Crystal record: VCrFe4 (F-43m)

VCrFe4 was built from VMoFe4 (F-43m) by replacing Mo by Cr.

We optimised the atoms and lattice with plane-wave r2SCAN in our DFT code, keeping the symmetry. For comparison we relaxed it with the machine-learned potential PET-OMat-S.

Computing times, on virtual CPUs of a shared AMD EPYC server
Method | k-points | One run
r2SCAN (our DFT code) | 9×9×9 | 1.7 min on 1 CPU
SCAN (VASP) | 9×9×9 | not given
PET-OMat-S | n/a | under 1 s on 1 CPU
PBEsol+DMFT (w2dynamics) | 16×16×16 | not given
One run is the wall time to compute the 6-atom cell from scratch, at fixed geometry with those k-points, plus any analysis of its bands, orbitals and charges, which differs between methods. DMFT's k-points and times are for primitive cells, which can have fewer atoms, and one run covers its bands and all the iterations of its loop.

r2SCAN tends to overstate a metal's moments. The spins were started parallel, and another order may lie lower.

The crystal is cubic (F-43m). Its primitive cell in extended XYZ format, in Å:
6
Lattice="0 3.3842 3.3842 3.3842 0 3.3842 3.3842 3.3842 0" pbc="T T T"
V 0 0 0
Fe 4.225 2.543 4.225
Fe 4.225 4.225 2.543
Fe 2.543 2.543 2.543
Fe 2.543 4.225 4.225
Cr 5.076 5.076 5.076

Property | Method and value
Formation energy (eV/atom) | PET-OMat-S gives 0.050
Volume per atom (Å³) | PET-OMat-S gives 11.72
Bulk modulus (GPa) | PET-OMat-S gives 139

LDA in the program GPAW has no result, as it didn't converge within the allowed steps. The hybrid HSE06 in our DFT code has no result, as its electronic state failed the program's own checks. Dynamical mean-field theory (PBEsol+DMFT in w2dynamics; U = 4.5 eV and J = 0.7 eV on Cr d; U = 6.6 eV and J = 0.82 eV on Fe d; U = 4.9 eV and J = 0.64 eV on V d) describes the paramagnet at 600 K. Such results depend on U and J. The paramagnet is a metal whose carriers scatter off the localised d electrons of Cr, so no mass enhancement is given. It has unscreened d moments of up to 3.5 μB.

At 0 K, PBEsol in our DFT code finds no imaginary vibration at the zone centre. In r2SCAN it is unstable against its elements.